Relaxed structures: Ti4Ru2NiAl9

One point defect at a time was put into Ti4Ru2NiAl9: Ti vacancy (site 4 of 4); Ru vacancy (site 1 of 2). The perfect cell has 32 atoms. Its lattice was held, and the atoms relaxed.

A neutral Ti vacancy (site 4 of 4) in Ti4Ru2NiAl9 (P4mm), 32-atom cell, relaxed in r2SCAN:
31
Lattice="-3.9022 3.9022 0 -3.9022 -3.9022 0 3.9022 0 15.4954" pbc="T T T"
Al -3.912 -1.971 0.13
Al -5.871 -0.012 0.13
Al -1.966 -0.021 0.119
Al -3.922 1.935 0.119
Ti -3.916 -0.015 1.916
Ti -0.023 -0.025 1.921
Ni -1.979 -1.981 1.991
Ni -1.97 1.93 2.004
Al -1.971 -0.016 3.75
Al -3.916 1.929 3.75
Al -3.928 -1.968 3.755
Al -5.868 -0.027 3.755
Ru -0.13 -0.132 5.461
Ru -3.756 0.144 5.556
Ti -2.227 -2.229 5.91
Ti -1.575 2.326 6.023
Al 0.036 -1.869 7.605
Al -1.867 0.034 7.605
Al -1.878 -3.729 8.206
Al -3.727 -1.88 8.206
Ti -2.042 1.858 9.567
Ru -0.217 -0.219 9.779
Ru -3.76 0.141 9.884
Al 1.921 0.009 11.328
Al 0.011 1.919 11.328
Al -0.027 -1.956 11.604
Al -1.954 -0.029 11.604
Al -1.978 -1.98 13.513
Al -1.947 1.954 13.474
Ti -3.912 -0.012 13.61
Ti -0.006 -0.008 13.615

A neutral Ti vacancy (site 4 of 4) in Ti4Ru2NiAl9 (P4mm), 32-atom cell, relaxed in PBEsol:
31
Lattice="-3.8934 3.8934 0 -3.8934 -3.8934 0 3.8934 0 15.4104" pbc="T T T"
Al -3.903 -1.966 0.146
Al -5.857 -0.011 0.146
Al -1.959 -0.02 0.13
Al -3.911 1.932 0.13
Ti -3.9 -0.008 1.916
Ti -0.027 -0.029 1.924
Ni -1.971 -1.973 1.992
Ni -1.967 1.925 1.999
Al -3.918 -1.961 3.733
Al -5.852 -0.027 3.733
Al -1.967 -0.013 3.749
Al -3.904 1.924 3.749
Ru -0.112 -0.114 5.445
Ru -3.769 0.123 5.545
Ti -2.213 -2.215 5.863
Ti -1.59 2.302 5.978
Al 0.03 -1.871 7.561
Al -1.869 0.028 7.561
Al -1.878 -3.726 8.131
Al -3.724 -1.88 8.131
Ti -2.035 1.856 9.504
Ru -0.214 -0.216 9.709
Ru -3.75 0.142 9.801
Al 1.918 0.017 11.251
Al 0.019 1.916 11.251
Al -0.029 -1.951 11.532
Al -1.949 -0.031 11.532
Al -1.974 -1.976 13.441
Al -1.94 1.952 13.403
Ti -3.901 -0.009 13.544
Ti -0.006 -0.008 13.55

A neutral Ru vacancy (site 1 of 2) in Ti4Ru2NiAl9 (P4mm), 32-atom cell, relaxed in r2SCAN:
{"group": "I4mm", "cell": {"a": 5.519, "c": 30.991}, "sites": [["Al", "4b", 0, 0.5, 0.4381], ["Al", "8c", 0.2471, 0.2471, 0.7466], ["Al", "8c", 0.2485, 0.2485, 0.8739], ["Al", "8c", 0.2489, 0.2489, 0.6223], ["Al", "8c", 0.2498, 0.2498, 0.5072], ["Ni", "4b", 0, 0.5, 0.0669], ["Ru", "2a", 0, 0, 0.177], ["Ru", "2a", 0, 0, 0.6805], ["Ru", "2a", 0, 0, 0.8127], ["Ti", "2a", 0, 0, 0.0644], ["Ti", "2a", 0, 0, 0.4437], ["Ti", "2a", 0, 0, 0.5639], ["Ti", "2a", 0, 0, 0.945], ["Ti", "4b", 0, 0.5, 0.1868], ["Ti", "4b", 0, 0.5, 0.3078]]}

A neutral Ru vacancy (site 1 of 2) in Ti4Ru2NiAl9 (P4mm), 32-atom cell, relaxed in PBEsol:
{"group": "I4mm", "cell": {"a": 5.506, "c": 30.821}, "sites": [["Al", "4b", 0, 0.5, 0.438], ["Al", "8c", 0.2476, 0.2476, 0.7467], ["Al", "8c", 0.249, 0.249, 0.8734], ["Al", "8c", 0.249, 0.249, 0.6225], ["Al", "8c", 0.2497, 0.2497, 0.5074], ["Ni", "4b", 0, 0.5, 0.067], ["Ru", "2a", 0, 0, 0.1773], ["Ru", "2a", 0, 0, 0.6805], ["Ru", "2a", 0, 0, 0.8125], ["Ti", "2a", 0, 0, 0.0646], ["Ti", "2a", 0, 0, 0.4436], ["Ti", "2a", 0, 0, 0.5642], ["Ti", "2a", 0, 0, 0.945], ["Ti", "4b", 0, 0.5, 0.187], ["Ti", "4b", 0, 0.5, 0.3076]]}
